Relaxed structures: NiCuAl4

In NiCuAl4, every Cu atom was replaced by Co, Rh, Ag or Au. Each began in the structure of NiCuAl4, and the atoms and the lattice relaxed within its symmetry.

NiCuAl4 (P3m1), relaxed in MS-B86bl (VASP):
{"group": "P3m1", "cell": {"a": 2.805, "c": 12.425}, "sites": [["Al", "1a", 0, 0, 0.349], ["Al", "1b", "1/3", "2/3", 0.9757], ["Al", "1c", "2/3", "1/3", 0.1625], ["Al", "1c", "2/3", "1/3", 0.6755], ["Cu", "1b", "1/3", "2/3", 0.5104], ["Ni", "1a", 0, 0, 0.8268]]}

NiCoAl4 (P3m1), spin-polarized, relaxed in PBEsol (VASP):
{"group": "P3m1", "cell": {"a": 2.77, "c": 12.105}, "sites": [["Al", "1a", 0, 0, 0.3602], ["Al", "1b", "1/3", "2/3", 0.9753], ["Al", "1c", "2/3", "1/3", 0.1671], ["Al", "1c", "2/3", "1/3", 0.6643], ["Co", "1b", "1/3", "2/3", 0.5103], ["Ni", "1a", 0, 0, 0.8228]]}

NiCoAl4 (P3m1), spin-polarized, relaxed in MS-B86bl (VASP):
{"group": "P3m1", "cell": {"a": 2.786, "c": 12.183}, "sites": [["Al", "1a", 0, 0, 0.3595], ["Al", "1b", "1/3", "2/3", 0.9752], ["Al", "1c", "2/3", "1/3", 0.1665], ["Al", "1c", "2/3", "1/3", 0.6652], ["Co", "1b", "1/3", "2/3", 0.5101], ["Ni", "1a", 0, 0, 0.8235]]}

NiRhAl4 (P3m1), relaxed in PBEsol (VASP):
{"group": "P3m1", "cell": {"a": 2.826, "c": 12.239}, "sites": [["Al", "1a", 0, 0, 0.352], ["Al", "1b", "1/3", "2/3", 0.9751], ["Al", "1c", "2/3", "1/3", 0.1641], ["Al", "1c", "2/3", "1/3", 0.6723], ["Ni", "1a", 0, 0, 0.8262], ["Rh", "1b", "1/3", "2/3", 0.5103]]}

NiRhAl4 (P3m1), relaxed in MS-B86bl (VASP):
{"group": "P3m1", "cell": {"a": 2.842, "c": 12.288}, "sites": [["Al", "1a", 0, 0, 0.3523], ["Al", "1b", "1/3", "2/3", 0.9749], ["Al", "1c", "2/3", "1/3", 0.1643], ["Al", "1c", "2/3", "1/3", 0.6721], ["Ni", "1a", 0, 0, 0.826], ["Rh", "1b", "1/3", "2/3", 0.5103]]}

NiAgAl4 (P3m1), relaxed in PBEsol (VASP):
{"group": "P3m1", "cell": {"a": 2.841, "c": 12.748}, "sites": [["Ag", "1b", "1/3", "2/3", 0.5111], ["Al", "1a", 0, 0, 0.3342], ["Al", "1b", "1/3", "2/3", 0.9761], ["Al", "1c", "2/3", "1/3", 0.1559], ["Al", "1c", "2/3", "1/3", 0.6898], ["Ni", "1a", 0, 0, 0.833]]}

NiAgAl4 (P3m1), relaxed in MS-B86bl (VASP):
{"group": "P3m1", "cell": {"a": 2.864, "c": 12.754}, "sites": [["Ag", "1b", "1/3", "2/3", 0.5107], ["Al", "1a", 0, 0, 0.3344], ["Al", "1b", "1/3", "2/3", 0.9761], ["Al", "1c", "2/3", "1/3", 0.1561], ["Al", "1c", "2/3", "1/3", 0.6896], ["Ni", "1a", 0, 0, 0.833]]}

NiAuAl4 (P3m1), relaxed in PBEsol (VASP):
{"group": "P3m1", "cell": {"a": 2.875, "c": 12.527}, "sites": [["Al", "1a", 0, 0, 0.3366], ["Al", "1b", "1/3", "2/3", 0.9758], ["Al", "1c", "2/3", "1/3", 0.1575], ["Al", "1c", "2/3", "1/3", 0.6876], ["Au", "1b", "1/3", "2/3", 0.5107], ["Ni", "1a", 0, 0, 0.8319]]}

NiAuAl4 (P3m1), relaxed in MS-B86bl (VASP):
{"group": "P3m1", "cell": {"a": 2.894, "c": 12.521}, "sites": [["Al", "1a", 0, 0, 0.3375], ["Al", "1b", "1/3", "2/3", 0.9759], ["Al", "1c", "2/3", "1/3", 0.1582], ["Al", "1c", "2/3", "1/3", 0.6865], ["Au", "1b", "1/3", "2/3", 0.5101], ["Ni", "1a", 0, 0, 0.8318]]}

NiAuAl4 (P3m1), held on the lattice of NiCuAl4, relaxed in r2SCAN (VASP):
{"group": "P3m1", "cell": {"a": 2.775, "c": 12.408}, "sites": [["Al", "1a", 0, 0, 0.3327], ["Al", "1b", "1/3", "2/3", 0.9789], ["Al", "1c", "2/3", "1/3", 0.1569], ["Al", "1c", "2/3", "1/3", 0.6883], ["Au", "1b", "1/3", "2/3", 0.5098], ["Ni", "1a", 0, 0, 0.8335]]}

NiAuAl4 (P3m1), held on the lattice of NiCuAl4, relaxed in PBEsol (VASP):
{"group": "P3m1", "cell": {"a": 2.786, "c": 12.394}, "sites": [["Al", "1a", 0, 0, 0.3339], ["Al", "1b", "1/3", "2/3", 0.978], ["Al", "1c", "2/3", "1/3", 0.1571], ["Al", "1c", "2/3", "1/3", 0.688], ["Au", "1b", "1/3", "2/3", 0.5102], ["Ni", "1a", 0, 0, 0.8329]]}

NiAuAl4 (P3m1), held on the lattice of NiCuAl4, relaxed in MS-B86bl (VASP):
{"group": "P3m1", "cell": {"a": 2.805, "c": 12.424}, "sites": [["Al", "1a", 0, 0, 0.3349], ["Al", "1b", "1/3", "2/3", 0.9778], ["Al", "1c", "2/3", "1/3", 0.1576], ["Al", "1c", "2/3", "1/3", 0.6872], ["Au", "1b", "1/3", "2/3", 0.5099], ["Ni", "1a", 0, 0, 0.8327]]}
